Relaxed structures: Au4PbSnP4

Hydrostatic pressure was applied to Au4PbSnP4. The atoms and the lattice relaxed at each pressure.

Au4PbSnP4 (Amm2), at 1 GPa, relaxed in PBE (Quantum ESPRESSO):
{"group": "Amm2", "cell": {"a": 11.292, "b": 3.258, "c": 11.48}, "sites": [["Au", "2a", 0, 0, 0.7767], ["Au", "2b", 0.5, 0, 0.2264], ["Au", "4c", 0.2572, 0, 0.9988], ["P", "4c", 0.2065, 0, 0.799], ["P", "4c", 0.294, 0, 0.2015], ["Pb", "2a", 0, 0, 0.5227], ["Sn", "2b", 0.5, 0, 0.4757]]}

Au4PbSnP4 (Amm2), at 2 GPa, relaxed in PBE (Quantum ESPRESSO):
{"group": "Amm2", "cell": {"a": 11.265, "b": 3.237, "c": 11.449}, "sites": [["Au", "2a", 0, 0, 0.7765], ["Au", "2b", 0.5, 0, 0.2265], ["Au", "4c", 0.2572, 0, 0.9988], ["P", "4c", 0.2064, 0, 0.799], ["P", "4c", 0.2941, 0, 0.2015], ["Pb", "2a", 0, 0, 0.5226], ["Sn", "2b", 0.5, 0, 0.4759]]}

Au4PbSnP4 (Amm2), at 4 GPa, relaxed in PBE (Quantum ESPRESSO):
{"group": "Amm2", "cell": {"a": 11.214, "b": 3.2, "c": 11.391}, "sites": [["Au", "2a", 0, 0, 0.7761], ["Au", "2b", 0.5, 0, 0.2266], ["Au", "4c", 0.2571, 0, 0.9988], ["P", "4c", 0.2063, 0, 0.7991], ["P", "4c", 0.2941, 0, 0.2015], ["Pb", "2a", 0, 0, 0.5222], ["Sn", "2b", 0.5, 0, 0.4762]]}
